Relaxed structures: Cu2CdSnTe4

The amount of Fe in Cu2CdSnTe4 was varied, by putting it in place of one Cu atom in cells of 32 and 16 atoms. In each cell the atoms and the lattice relaxed.

Fe substituting for Cu in Cu2CdSnTe4 (I-42m), 12.5% Fe, spin-polarized, relaxed in r2SCAN:
{"group": "I-4", "cell": {"a": 8.862, "c": 24.809}, "sites": [["Cd", "8g", 0.2473, 0.7497, 0.6256], ["Cu", "2b", 0, 0, 0.5], ["Cu", "2c", 0, 0.5, 0.25], ["Cu", "2d", 0, 0.5, 0.75], ["Cu", "4e", 0, 0, 0.2494], ["Cu", "4f", 0, 0.5, 0.5017], ["Fe", "2a", 0, 0, 0], ["Sn", "8g", 0.2487, 0.7495, 0.3744], ["Te", "8g", 0.0002, 0.2532, 0.0544], ["Te", "8g", 0.0011, 0.7505, 0.3036], ["Te", "8g", 0.0025, 0.7496, 0.8041], ["Te", "8g", 0.0033, 0.2491, 0.5544]]}

Fe substituting for Cu in Cu2CdSnTe4 (I-42m), 12.5% Fe, spin-polarized, relaxed in PBEsol:
{"group": "I-4", "cell": {"a": 8.778, "c": 24.579}, "sites": [["Cd", "8g", 0.2469, 0.7489, 0.6256], ["Cu", "2b", 0, 0, 0.5], ["Cu", "2c", 0, 0.5, 0.25], ["Cu", "2d", 0, 0.5, 0.75], ["Cu", "4e", 0, 0, 0.2501], ["Cu", "4f", 0, 0.5, 0.5016], ["Fe", "2a", 0, 0, 0], ["Sn", "8g", 0.2494, 0.2505, 0.1254], ["Te", "8g", 0.0001, 0.7501, 0.803], ["Te", "8g", 0.0008, 0.2491, 0.5535], ["Te", "8g", 0.0012, 0.2501, 0.3032], ["Te", "8g", 0.0027, 0.7495, 0.0529]]}

Fe substituting for Cu in Cu2CdSnTe4 (I-42m), 12.5% Fe, spin-polarized, relaxed in HSE06:
{"group": "I-4", "cell": {"a": 8.888, "c": 24.799}, "sites": [["Cd", "8g", 0.2484, 0.7498, 0.6253], ["Cu", "2b", 0, 0, 0.5], ["Cu", "2c", 0, 0.5, 0.25], ["Cu", "2d", 0, 0.5, 0.75], ["Cu", "4e", 0, 0, 0.2492], ["Cu", "4f", 0, 0.5, 0.5013], ["Fe", "2a", 0, 0, 0], ["Sn", "8g", 0.2482, 0.749, 0.3746], ["Te", "8g", 0.0027, 0.2533, 0.0554], ["Te", "8g", 0.0031, 0.7508, 0.3047], ["Te", "8g", 0.0049, 0.7495, 0.8054], ["Te", "8g", 0.0054, 0.2493, 0.5556]]}

Fe substituting for Cu in Cu2CdSnTe4 (I-42m), 25% Fe, spin-polarized, relaxed in r2SCAN:
16
Lattice="-3.1378 3.1362 -6.2304 3.1378 -3.1362 -6.2304 -6.2807 -6.2774 0" pbc="T T T"
Te -4.735 -4.689 -10.694
Te -1.585 -1.574 -10.693
Cu -6.279 -3.14 -9.298
Te -1.558 -4.675 -8.001
Te 1.555 -1.6 -8.001
Te -4.721 -1.547 -7.996
Te -1.557 1.544 -7.996
Sn -0.007 -6.265 -6.229
Cd -3.15 -3.103 -6.231
Sn 0.004 -0.01 -6.229
Cd -3.129 3.1 -6.231
Te -4.686 -4.727 -4.463
Te -1.556 -1.565 -4.462
Cu -3.139 -0.001 -3.16
Fe -6.279 -3.14 -3.116
Cu -0.001 -3.137 -3.114

Fe substituting for Cu in Cu2CdSnTe4 (I-42m), 25% Fe, spin-polarized, relaxed in PBEsol:
16
Lattice="-3.1035 3.099 -6.1705 3.1035 -3.099 -6.1705 -6.2105 -6.2016 0" pbc="T T T"
Te -4.68 -4.668 -10.55
Te -1.559 -1.544 -10.575
Cu -6.21 -3.102 -9.214
Te -1.577 -4.62 -7.961
Te 1.575 -1.58 -7.961
Te -4.66 -1.536 -7.937
Te -1.549 1.534 -7.937
Sn -6.192 -6.207 -6.169
Sn -0.02 -6.194 -6.169
Cd -3.12 -3.064 -6.171
Cd -3.089 3.062 -6.171
Te -4.636 -4.635 -4.38
Te -1.546 -1.557 -4.405
Fe -6.21 -3.102 -3.086
Cu -0.001 -3.1 -3.084
Cu -3.104 -0.001 -3.129
